Relaxed structures: Rb2SiBrI5

Films of Rb2SiBrI5 with (100) faces were cut to different thicknesses. Each has the bulk's composition, and bare surfaces. Indices refer to the conventional cell of the ordered crystal (I4mm). On the cubic axes of the simpler crystal in which Br and I aren't told apart, (100) is of the type {110}. The in-plane lattice was held at the bulk's, and all atoms relaxed.

Rb2SiBrI5 (I4mm), relaxed in r2SCAN:
{"group": "I4mm", "cell": {"a": 8.054, "c": 11.068}, "sites": [["Br", "2a", 0, 0, 0.7784], ["I", "2a", 0, 0, 0.2381], ["I", "8c", 0.2363, 0.2363, 0.9974], ["Rb", "4b", 0, 0.5, 0.2491], ["Si", "2a", 0, 0, 0.9958]]}

The (100) surface of Rb2SiBrI5 (I4mm), 3.9 Å film, relaxed in r2SCAN:
9
Lattice="8.0538 0 0 0 11.07 0 0 0 16.7717" pbc="T T F"
I 2.138 5.568 6.457
I 5.915 5.568 6.457
I 4.027 2.862 8.386
Rb 0 3.3 8.386
Si 4.027 5.587 8.386
Rb 0 7.802 8.386
Br 4.027 7.991 8.386
I 2.138 5.568 10.315
I 5.915 5.568 10.315

The (100) surface of Rb2SiBrI5 (I4mm), 3.9 Å film, relaxed in PBEsol:
9
Lattice="7.8908 0 0 0 10.8899 0 0 0 16.7717" pbc="T T F"
I 2.077 5.476 6.474
I 5.814 5.476 6.474
I 3.945 2.803 8.386
Rb 0 3.241 8.386
Si 3.945 5.492 8.386
Rb 0 7.677 8.386
Br 3.945 7.888 8.386
I 2.077 5.476 10.298
I 5.814 5.476 10.298

The (100) surface of Rb2SiBrI5 (I4mm), 7.9 Å film, relaxed in r2SCAN:
18
Lattice="8.0538 0 0 0 11.07 0 0 0 20.717" pbc="T T F"
I 2.095 5.686 6.597
I 5.959 5.686 6.597
I 4.027 2.907 8.284
Si 4.027 5.592 8.392
Rb 0 3.001 8.593
Br 4.027 7.98 8.606
Rb 0 8.031 8.715
I 1.875 11.001 10.286
I 6.179 11.001 10.286
I 2.152 5.466 10.431
I 5.902 5.466 10.431
Rb 4.027 2.496 12.002
Br 0 2.445 12.111
Rb 4.027 8.536 12.124
Si 0 0.057 12.325
I 0 8.442 12.433
I 1.932 0.151 14.12
I 6.122 0.151 14.12

The (100) surface of Rb2SiBrI5 (I4mm), 7.9 Å film, relaxed in PBEsol:
18
Lattice="7.8908 0 0 0 10.8899 0 0 0 20.717" pbc="T T F"
I 2.028 5.571 6.661
I 5.862 5.571 6.661
I 3.945 2.835 8.358
Si 3.945 5.495 8.451
Rb 0 2.96 8.623
Br 3.945 7.881 8.63
Rb 0 7.909 8.714
I 1.851 10.836 10.261
I 6.039 10.836 10.261
I 2.094 5.391 10.456
I 5.797 5.391 10.456
Rb 3.945 2.464 12.003
Br 0 2.436 12.087
Rb 3.945 8.405 12.094
Si 0 0.05 12.266
I 0 8.28 12.359
I 1.917 0.126 14.056
I 5.974 0.126 14.056

The (100) surface of Rb2SiBrI5 (I4mm), 11.8 Å film, relaxed in r2SCAN:
27
Lattice="8.0538 0 0 0 11.07 0 0 0 24.6623" pbc="T T F"
I 2.104 5.727 6.469
I 5.95 5.727 6.469
I 4.027 2.901 8.148
Si 4.027 5.596 8.272
Rb 0 3.004 8.52
Rb 0 8.04 8.618
Br 4.027 7.99 8.566
I 2.146 5.431 10.28
I 5.908 5.431 10.28
I 1.901 0.043 10.418
I 6.153 0.043 10.418
Si 0 0.06 12.331
Br 0 2.458 12.331
Rb 4.027 2.74 12.331
Rb 4.027 8.207 12.331
I 0 8.439 12.331
I 1.901 0.043 14.245
I 6.153 0.043 14.245
I 2.146 5.431 14.382
I 5.908 5.431 14.382
Rb 0 8.04 16.044
Rb 0 3.004 16.142
Br 4.027 7.99 16.096
Si 4.027 5.596 16.391
I 4.027 2.901 16.515
I 2.104 5.727 18.193
I 5.95 5.727 18.193

The (100) surface of Rb2SiBrI5 (I4mm), 11.8 Å film, relaxed in PBEsol:
27
Lattice="7.8908 0 0 0 10.8899 0 0 0 24.6623" pbc="T T F"
I 2.037 5.62 6.574
I 5.854 5.62 6.574
I 3.945 2.829 8.252
Si 3.945 5.499 8.37
Rb 0 2.957 8.579
Br 3.945 7.888 8.645
Rb 0 7.916 8.68
I 2.087 5.346 10.348
I 5.803 5.346 10.348
I 1.882 0.047 10.435
I 6.009 0.047 10.435
Si 0 0.058 12.331
Br 0 2.45 12.331
Rb 3.945 2.683 12.331
Rb 3.945 8.089 12.331
I 0 8.28 12.331
I 1.882 0.047 14.228
I 6.009 0.047 14.228
I 2.087 5.346 14.315
I 5.803 5.346 14.315
Rb 0 7.916 15.983
Br 3.945 7.888 16.017
Rb 0 2.957 16.084
Si 3.945 5.499 16.293
I 3.945 2.829 16.41
I 2.037 5.62 18.088
I 5.854 5.62 18.088

The (100) surface of Rb2SiBrI5 (I4mm), 15.8 Å film, relaxed in r2SCAN:
36
Lattice="8.0538 0 0 0 11.07 0 0 0 28.6077" pbc="T T F"
I 2.103 5.724 6.464
I 5.951 5.724 6.464
I 4.027 2.911 8.153
Si 4.027 5.6 8.266
Rb 0 3.01 8.506
Br 4.027 7.992 8.548
Rb 0 8.048 8.589
I 1.895 0.024 10.308
I 6.159 0.024 10.308
I 2.144 5.444 10.282
I 5.909 5.444 10.282
Si 0 0.047 12.233
Br 0 2.451 12.231
Rb 4.027 2.745 12.256
Rb 4.027 8.263 12.26
I 0 8.431 12.281
I 1.907 0.037 14.124
I 6.147 0.037 14.124
I 2.12 5.572 14.484
I 5.934 5.572 14.484
Rb 0 2.728 16.347
I 4.027 2.896 16.327
Si 4.027 5.582 16.375
Br 4.027 7.986 16.377
Rb 0 8.28 16.352
I 2.132 5.559 18.3
I 5.922 5.559 18.3
I 1.882 10.979 18.325
I 6.171 10.979 18.325
Rb 4.027 2.513 20.019
Br 0 2.457 20.059
Rb 4.027 8.545 20.101
Si 0 0.065 20.341
I 0 8.446 20.455
I 1.924 0.189 22.143
I 6.13 0.189 22.143

The (100) surface of Rb2SiBrI5 (I4mm), 15.8 Å film, relaxed in PBEsol:
36
Lattice="7.8908 0 0 0 10.8899 0 0 0 28.6077" pbc="T T F"
I 2.036 5.61 6.625
I 5.855 5.61 6.625
I 3.945 2.836 8.318
Si 3.945 5.501 8.421
Rb 0 2.966 8.619
Rb 0 7.922 8.697
Br 3.945 7.888 8.679
I 1.876 0.03 10.369
I 6.015 0.03 10.369
I 2.086 5.36 10.404
I 5.805 5.36 10.404
Si 0 0.047 12.274
Br 0 2.443 12.28
Rb 3.945 2.692 12.306
Rb 3.945 8.141 12.319
I 0 8.272 12.324
I 1.89 0.037 14.149
I 6.001 0.037 14.149
I 2.056 5.482 14.458
I 5.835 5.482 14.458
Rb 0 2.696 16.288
I 3.945 2.827 16.284
Si 3.945 5.492 16.334
Br 3.945 7.888 16.328
Rb 0 8.137 16.301
I 2.069 5.475 18.239
I 5.822 5.475 18.239
I 1.86 10.805 18.204
I 6.031 10.805 18.204
Br 0 2.443 19.929
Rb 3.945 2.477 19.911
Rb 3.945 8.411 19.989
Si 0 0.056 20.186
I 0 8.281 20.289
I 1.909 0.165 21.983
I 5.981 0.165 21.983
